Computed properties of LaCuGa (P-62m)

The starting structure is a calculated one from the Alexandria database (agm002208446).

How was it computed?
The geometry is from r2SCAN (our DFT code, 500 eV cutoff) under symmetry constraints. Single-point runs followed with optB86b-vdW (VASP). Values from PBEsol (our DFT code) and the machine-learned potential PET-OMAD-S follow a separate relaxation.

Computing times, on virtual CPUs of a shared AMD EPYC server
Method | k-points | One run
r2SCAN (our DFT code) | 5×5×8 | 66 s on 1 CPU
r2SCAN (VASP) | 5×5×8 | not given
PBEsol (our DFT code) | 5×5×8 | 35 s on 1 CPU
optB86b-vdW (VASP) | 5×5×8 | not given
r2SCAN+SOC (our DFT code) | 5×5×8 | 74 s on 2 CPUs
HSE06 (our DFT code) | 5×5×8 | 77 s on 6 CPUs
PET-OMAD-S | n/a | under 1 s on 1 CPU
One run is the wall time to compute the 9-atom cell from scratch, at fixed geometry with those k-points, plus any analysis of its bands, orbitals and charges, which differs between methods.

The density of states is a broadened average over interpolated bands, and can be 20% or more from the value at the Fermi level itself.

Where are the atoms?
data_LaCuGa
_symmetry_space_group_name_H-M 'P-62m'
_symmetry_Int_Tables_number 189
_cell_length_a 7.185
_cell_length_b 7.185
_cell_length_c 4.188
_cell_angle_alpha 90
_cell_angle_beta 90
_cell_angle_gamma 120
loop_
_atom_site_label
_atom_site_fract_x
_atom_site_fract_y
_atom_site_fract_z
Cu1 0 0 0
Cu2 0.3333 0.6667 0.5
Ga1 0 0.2281 0.5
La1 0 0.5779 0

What does the calculation predict?
Formation energy (eV/atom): r2SCAN gives −0.451, PBEsol gives −0.431, PET-OMAD-S gives −0.458
Volume per atom (Å³): r2SCAN gives 20.80, PBEsol gives 19.94, PET-OMAD-S gives 19.92
Bulk modulus (GPa): PBEsol gives 76, PET-OMAD-S gives 75
Density of states at E_F (states/eV per atom): r2SCAN gives 0.54, PBEsol gives 0.53, optB86b-vdW gives 0.62
Shear modulus (GPa): PBEsol gives 34, PET-OMAD-S gives 41
Debye temperature from elasticity (K): PBEsol gives 259, PET-OMAD-S gives 283
Highest phonon at Γ (cm⁻¹): PBEsol gives 176, PET-OMAD-S gives 226

It has no band gap in r2SCAN. It has none in HSE06 either.

What is known of its stability?
At 0 K, PBEsol finds no imaginary vibration at the zone centre.